Relaxed structures: Mo4S3Se3Te2

In Mo4S3Se3Te2, every Mo atom was replaced by Ti, V, Re or Pt. Each began in the structure of Mo4S3Se3Te2, and the atoms and the lattice relaxed within its symmetry.

Mo4S3Se3Te2 (Pm), relaxed in PBE+D3(BJ) (VASP):
{"group": "Pm", "cell": {"a": 5.681, "b": 3.281, "c": 12.705, "beta": 90.01}, "sites": [["Mo", "1a", 0.333, 0, 0.2523], ["Mo", "1a", 0.9963, 0, 0.7618], ["Mo", "1b", 0.5041, 0.5, 0.7618], ["Mo", "1b", 0.8333, 0.5, 0.2527], ["S", "1a", 0.0003, 0, 0.3711], ["S", "1b", 0.4995, 0.5, 0.371], ["S", "1b", 0.8339, 0.5, 0.8791], ["Se", "1a", 0.3333, 0, 0.8918], ["Se", "1a", 0.9988, 0, 0.1192], ["Se", "1b", 0.5007, 0.5, 0.1195], ["Te", "1a", 0.333, 0, 0.6114], ["Te", "1b", 0.8338, 0.5, 0.6083]]}

Re4S3Se3Te2 (Pm), unstable to distortion according to a learned potential, relaxed in PBE+D3(BJ) (VASP):
{"group": "Pm", "cell": {"a": 5.926, "b": 3.129, "c": 12.85, "beta": 90.4}, "sites": [["Re", "1a", 0.3074, 0, 0.2518], ["Re", "1a", 0.935, 0, 0.7654], ["Re", "1b", 0.5413, 0.5, 0.7628], ["Re", "1b", 0.8871, 0.5, 0.2519], ["S", "1a", 0.0184, 0, 0.3778], ["S", "1b", 0.5314, 0.5, 0.3542], ["S", "1b", 0.8237, 0.5, 0.8921], ["Se", "1a", 0.0187, 0, 0.1094], ["Se", "1a", 0.3077, 0, 0.8751], ["Se", "1b", 0.5308, 0.5, 0.1325], ["Te", "1a", 0.295, 0, 0.6313], ["Te", "1b", 0.8034, 0.5, 0.5958]]}

Pt4S3Se3Te2 (Pm), relaxed in PBE+D3(BJ) (VASP):
{"group": "Pm", "cell": {"a": 6.279, "b": 3.696, "c": 11.08, "beta": 106.19}, "sites": [["Pt", "1a", 0.1494, 0, 0.7498], ["Pt", "1a", 0.2147, 0, 0.2617], ["Pt", "1b", 0.6565, 0.5, 0.7566], ["Pt", "1b", 0.8102, 0.5, 0.2205], ["S", "1a", 0.4423, 0, 0.6425], ["S", "1b", 0.11, 0.5, 0.1193], ["S", "1b", 0.9268, 0.5, 0.6405], ["Se", "1a", 0.597, 0, 0.0712], ["Se", "1a", 0.8819, 0, 0.8822], ["Se", "1b", 0.3781, 0.5, 0.8774], ["Te", "1a", 0.646, 0, 0.3542], ["Te", "1b", 0.187, 0.5, 0.4242]]}

Ti4S3Se3Te2 (Pm), held on the lattice of Mo4S3Se3Te2, relaxed in PBE+D3(BJ) (VASP):
{"group": "Pm", "cell": {"a": 5.68, "b": 3.281, "c": 12.709, "beta": 90.01}, "sites": [["S", "1a", 0.9991, 0, 0.3674], ["S", "1b", 0.4989, 0.5, 0.3675], ["S", "1b", 0.8348, 0.5, 0.8809], ["Se", "1a", 0.3342, 0, 0.894], ["Se", "1a", 0.9983, 0, 0.1184], ["Se", "1b", 0.4996, 0.5, 0.1188], ["Te", "1a", 0.3338, 0, 0.6062], ["Te", "1b", 0.8352, 0.5, 0.6042], ["Ti", "1a", 0.3321, 0, 0.2524], ["Ti", "1a", 0.9963, 0, 0.7697], ["Ti", "1b", 0.5053, 0.5, 0.7681], ["Ti", "1b", 0.8324, 0.5, 0.2523]]}
